Relaxed structures: Ag6GeSO8

In Ag6GeSO8, one Ag atom in 12 (4-fold site) was replaced by Mg, Cd or Pb. All runs used one cell of 32 atoms, in which the atoms and the lattice relaxed.

Ag6GeSO8 (I41/amd), relaxed in r2SCAN+rVV10:
{"group": "I4_1/amd", "origin": 2, "cell": {"a": 6.928, "c": 18.206}, "sites": [["Ag", "8e", 0, 0.25, 0.1058], ["Ag", "16f", 0.2103, 0, 0], ["Ge", "4a", 0, 0.25, 0.875], ["O", "16h", 0, 0.039, 0.8212], ["O", "16h", 0, 0.0745, 0.4219], ["S", "4b", 0, 0.25, 0.375]]}

Mg substituting for Ag (4-fold site) in Ag6GeSO8 (I41/amd), 1 in 12, relaxed in r2SCAN:
32
Lattice="0 -7.0743 0 -6.7382 0 -0.0324 3.325 -3.5371 -9.4415" pbc="T T T"
Ge -0.032 -7.074 -9.232
O 3.158 -9.406 -9.128
O 3.158 -4.743 -9.128
Ag -0.006 -3.537 -9
O -1.526 -7.074 -8.286
O 1.409 -7.074 -8.222
Ag 1.417 -8.979 -7.146
Ag -1.525 -8.946 -7.143
Ag -1.525 -5.203 -7.143
Ag 1.417 -5.17 -7.146
O -1.481 -3.537 -5.71
O 1.422 -3.537 -5.693
O -3.46 -8.292 -5.647
O -3.46 -5.857 -5.647
S -3.46 -7.074 -4.822
Ge -0.031 -3.537 -4.706
Ag -3.408 -3.537 -4.36
O -2.237 -7.074 -3.958
O -4.676 -7.074 -3.941
Mg -0.11 -7.074 -3.72
O -0.03 -5.017 -3.706
O -0.03 -2.058 -3.706
Ag -4.914 -4.934 -2.355
Ag -1.856 -4.912 -2.363
Ag -1.856 -2.163 -2.363
Ag -4.914 -2.141 -2.355
O -0.766 -7.074 -1.724
O -5.245 -7.074 -1.039
O -3.336 -5.01 -0.767
O -3.336 -2.064 -0.767
S 0.107 -7.074 -0.489
Ag -0.004 -3.537 -0.345

Mg substituting for Ag (4-fold site) in Ag6GeSO8 (I41/amd), 1 in 12, relaxed in PBEsol:
32
Lattice="0 -7.0632 0 -6.7003 0 -0.0244 3.3168 -3.5316 -9.3286" pbc="T T T"
Ge -0.023 -7.063 -9.133
O 3.178 -9.381 -8.963
O 3.178 -4.746 -8.963
Ag -0.04 -3.532 -8.863
O -1.527 -7.063 -8.183
O 1.436 -7.063 -8.131
Ag 1.398 -8.972 -7.078
Ag -1.486 -8.924 -7.05
Ag -1.486 -5.203 -7.05
Ag 1.398 -5.155 -7.078
O -3.434 -8.289 -5.614
O -3.434 -5.838 -5.614
O -1.494 -3.532 -5.648
O 1.451 -3.532 -5.631
S -3.436 -7.063 -4.784
Ge -0.023 -3.532 -4.655
Ag -3.38 -3.532 -4.274
O -4.657 -7.063 -3.899
O -2.211 -7.063 -3.912
Mg -0.101 -7.063 -3.67
O -0.022 -5.011 -3.635
O -0.022 -2.053 -3.635
Ag -4.905 -4.917 -2.312
Ag -1.817 -4.896 -2.318
Ag -1.817 -2.167 -2.318
Ag -4.905 -2.146 -2.312
O -0.801 -7.063 -1.668
O -5.211 -7.063 -1.039
O -3.322 -5.02 -0.79
O -3.322 -2.044 -0.79
S 0.108 -7.063 -0.449
Ag -0.006 -3.532 -0.375

Mg substituting for Ag (4-fold site) in Ag6GeSO8 (I41/amd), 1 in 12, relaxed in r2SCAN+rVV10:
32
Lattice="0 -7.059 0 -6.6792 0 -0.0334 3.294 -3.5295 -9.3701" pbc="T T T"
Ge -0.036 -7.059 -9.159
O 3.141 -9.382 -9.033
O 3.141 -4.736 -9.033
Ag 0.013 -3.53 -8.932
O -1.538 -7.059 -8.232
O 1.41 -7.059 -8.159
Ag 1.406 -8.956 -7.092
Ag -1.528 -8.934 -7.108
Ag -1.528 -5.184 -7.108
Ag 1.406 -5.162 -7.092
O -1.484 -3.53 -5.677
O 1.423 -3.53 -5.656
O -3.43 -8.277 -5.609
O -3.43 -5.841 -5.609
S -3.432 -7.059 -4.786
Ge -0.034 -3.53 -4.68
Ag -3.38 -3.53 -4.316
O -4.648 -7.059 -3.906
O -2.214 -7.059 -3.917
Mg -0.107 -7.059 -3.705
O -0.03 -5.01 -3.687
O -0.03 -2.049 -3.687
Ag -4.879 -4.924 -2.334
Ag -1.835 -4.902 -2.344
Ag -1.835 -2.157 -2.344
Ag -4.879 -2.135 -2.334
O -0.771 -7.059 -1.695
O -5.187 -7.059 -1.033
O -3.306 -5.007 -0.757
O -3.306 -2.052 -0.757
S 0.111 -7.059 -0.468
Ag -0.013 -3.53 -0.376

Cd substituting for Ag (4-fold site) in Ag6GeSO8 (I41/amd), 1 in 12, relaxed in r2SCAN:
32
Lattice="0 -6.9805 0 -6.9464 0 0 3.4732 -3.4902 -9.2441" pbc="T T T"
Ge 0 -6.98 -9.226
Ag 0 -3.49 -8.912
O -3.473 -9.259 -8.406
O -3.473 -4.702 -8.406
O -1.466 -6.98 -8.246
O 1.466 -6.98 -8.246
Ag -1.464 -8.73 -6.943
Ag 1.464 -8.73 -6.943
Ag -1.464 -5.231 -6.943
Ag 1.464 -5.231 -6.943
O -1.47 -3.49 -5.616
O 1.47 -3.49 -5.616
O -3.473 -8.195 -5.498
O -3.473 -5.766 -5.498
Cd 0 -6.98 -4.782
S -3.473 -6.98 -4.656
Ge 0 -3.49 -4.651
Ag -3.473 -3.49 -4.254
O -4.689 -6.98 -3.79
O -2.257 -6.98 -3.79
O 0 -4.978 -3.67
O 0 -2.003 -3.67
Ag -5.21 -4.937 -2.288
Ag -1.736 -4.937 -2.288
Ag -5.21 -2.043 -2.288
Ag -1.736 -2.043 -2.288
O -3.473 -4.954 -0.965
O -3.473 -2.026 -0.965
O -5.735 -6.98 -0.883
O -1.211 -6.98 -0.883
Ag 0 -3.49 -0.333
S 0 -6.98 -0.022

Cd substituting for Ag (4-fold site) in Ag6GeSO8 (I41/amd), 1 in 12, relaxed in PBEsol:
32
Lattice="0 -6.9291 0 -6.8718 0 0 3.4359 -3.4645 -9.175" pbc="T T T"
Ge 0 -6.929 -9.16
Ag 0 -3.465 -8.791
O -3.436 -9.174 -8.324
O -3.436 -4.684 -8.324
O -1.48 -6.929 -8.177
O 1.48 -6.929 -8.177
Ag -1.441 -8.666 -6.891
Ag 1.441 -8.666 -6.891
Ag -1.441 -5.192 -6.891
Ag 1.441 -5.192 -6.891
O -1.484 -3.465 -5.583
O 1.484 -3.465 -5.583
O -3.436 -8.151 -5.469
O -3.436 -5.707 -5.469
Cd 0 -6.929 -4.831
S -3.436 -6.929 -4.621
Ge 0 -3.465 -4.614
Ag -3.436 -3.465 -4.171
O -4.658 -6.929 -3.749
O -2.214 -6.929 -3.749
O 0 -4.964 -3.633
O 0 -1.965 -3.633
Ag -5.155 -4.895 -2.274
Ag -1.717 -4.895 -2.274
Ag -5.155 -2.034 -2.274
Ag -1.717 -2.034 -2.274
O -3.436 -4.947 -0.963
O -3.436 -1.982 -0.963
O -5.653 -6.929 -0.879
O -1.219 -6.929 -0.879
Ag 0 -3.465 -0.384
S 0 -6.929 -0.014

Cd substituting for Ag (4-fold site) in Ag6GeSO8 (I41/amd), 1 in 12, relaxed in r2SCAN+rVV10:
32
Lattice="0 -6.9387 0 -6.8907 0 0 3.4453 -3.4693 -9.1845" pbc="T T T"
Ge 0 -6.939 -9.172
Ag 0 -3.469 -8.824
O -3.445 -9.196 -8.335
O -3.445 -4.681 -8.335
O -1.47 -6.939 -8.202
O 1.47 -6.939 -8.202
Ag -1.456 -8.674 -6.897
Ag 1.456 -8.674 -6.897
Ag -1.456 -5.203 -6.897
Ag 1.456 -5.203 -6.897
O -1.473 -3.469 -5.577
O 1.473 -3.469 -5.577
O -3.445 -8.153 -5.466
O -3.445 -5.724 -5.466
Cd 0 -6.939 -4.806
S -3.445 -6.939 -4.623
Ge 0 -3.469 -4.621
Ag -3.445 -3.469 -4.2
O -4.662 -6.939 -3.758
O -2.229 -6.939 -3.758
O 0 -4.961 -3.654
O 0 -1.978 -3.654
Ag -5.171 -4.913 -2.276
Ag -1.72 -4.913 -2.276
Ag -5.171 -2.026 -2.276
Ag -1.72 -2.026 -2.276
O -3.445 -4.939 -0.957
O -3.445 -2 -0.957
O -5.68 -6.939 -0.872
O -1.211 -6.939 -0.872
Ag 0 -3.469 -0.364
S 0 -6.939 -0.01

Pb substituting for Ag (4-fold site) in Ag6GeSO8 (I41/amd), 1 in 12, relaxed in r2SCAN:
32
Lattice="0 -7.0896 0 -6.925 0 0 3.4625 -3.5448 -9.2965" pbc="T T T"
Ge 0 -7.09 -9.155
Ag 0 -3.545 -8.993
O -3.462 -9.422 -8.593
O -3.462 -4.757 -8.593
O -1.458 -7.09 -8.158
O 1.458 -7.09 -8.158
Ag -1.496 -9.018 -7.079
Ag 1.496 -9.018 -7.079
Ag -1.496 -5.161 -7.079
Ag 1.496 -5.161 -7.079
O -1.476 -3.545 -5.579
O 1.476 -3.545 -5.579
O -3.462 -8.306 -5.54
O -3.462 -5.873 -5.54
Pb 0 -7.09 -4.891
S -3.462 -7.09 -4.708
Ge 0 -3.545 -4.622
Ag -3.462 -3.545 -4.22
O -4.669 -7.09 -3.819
O -2.256 -7.09 -3.819
O 0 -5.023 -3.624
O 0 -2.067 -3.624
Ag -5.147 -4.977 -2.259
Ag -1.778 -4.977 -2.259
Ag -5.147 -2.113 -2.259
Ag -1.778 -2.113 -2.259
O -5.715 -7.09 -1.02
O -1.21 -7.09 -1.02
O -3.462 -5.011 -0.849
O -3.462 -2.078 -0.849
Ag 0 -3.545 -0.278
S 0 -7.09 -0.163

Pb substituting for Ag (4-fold site) in Ag6GeSO8 (I41/amd), 1 in 12, relaxed in PBEsol:
32
Lattice="0 -7.0545 0 -6.8474 0 0 3.4237 -3.5273 -9.2163" pbc="T T T"
Ge 0 -7.055 -9.098
Ag 0 -3.527 -8.879
O -3.424 -9.361 -8.473
O -3.424 -4.748 -8.473
O -1.469 -7.055 -8.095
O 1.469 -7.055 -8.095
Ag -1.463 -8.962 -7.012
Ag 1.463 -8.962 -7.012
Ag -1.463 -5.147 -7.012
Ag 1.463 -5.147 -7.012
O -3.424 -8.278 -5.506
O -3.424 -5.831 -5.506
O -1.492 -3.527 -5.548
O 1.492 -3.527 -5.548
Pb 0 -7.055 -4.927
S -3.424 -7.055 -4.668
Ge 0 -3.527 -4.591
Ag -3.424 -3.527 -4.142
O -4.636 -7.055 -3.774
O -2.211 -7.055 -3.774
O 0 -5.015 -3.588
O 0 -2.039 -3.588
Ag -5.107 -4.947 -2.24
Ag -1.741 -4.947 -2.24
Ag -5.107 -2.108 -2.24
Ag -1.741 -2.108 -2.24
O -5.63 -7.055 -0.989
O -1.218 -7.055 -0.989
O -3.424 -5.01 -0.872
O -3.424 -2.044 -0.872
Ag 0 -3.527 -0.33
S 0 -7.055 -0.128

Pb substituting for Ag (4-fold site) in Ag6GeSO8 (I41/amd), 1 in 12, relaxed in r2SCAN+rVV10:
32
Lattice="0 -7.0516 0 -6.8614 0 0 3.4307 -3.5258 -9.2423" pbc="T T T"
Ge 0 -7.052 -9.095
Ag 0 -3.526 -8.925
O -3.431 -9.365 -8.544
O -3.431 -4.738 -8.544
O -1.461 -7.052 -8.105
O 1.461 -7.052 -8.105
Ag -1.488 -8.975 -7.036
Ag 1.488 -8.975 -7.036
Ag -1.488 -5.128 -7.036
Ag 1.488 -5.128 -7.036
O -3.431 -8.268 -5.51
O -3.431 -5.836 -5.51
O -1.48 -3.526 -5.538
O 1.48 -3.526 -5.538
Pb 0 -7.052 -4.902
S -3.431 -7.052 -4.678
Ge 0 -3.526 -4.592
Ag -3.431 -3.526 -4.173
O -4.636 -7.052 -3.787
O -2.225 -7.052 -3.787
O 0 -5.01 -3.607
O 0 -2.042 -3.607
Ag -5.098 -4.954 -2.248
Ag -1.763 -4.954 -2.248
Ag -5.098 -2.098 -2.248
Ag -1.763 -2.098 -2.248
O -5.652 -7.052 -1.024
O -1.21 -7.052 -1.024
O -3.431 -4.995 -0.835
O -3.431 -2.057 -0.835
Ag 0 -3.526 -0.306
S 0 -7.052 -0.168
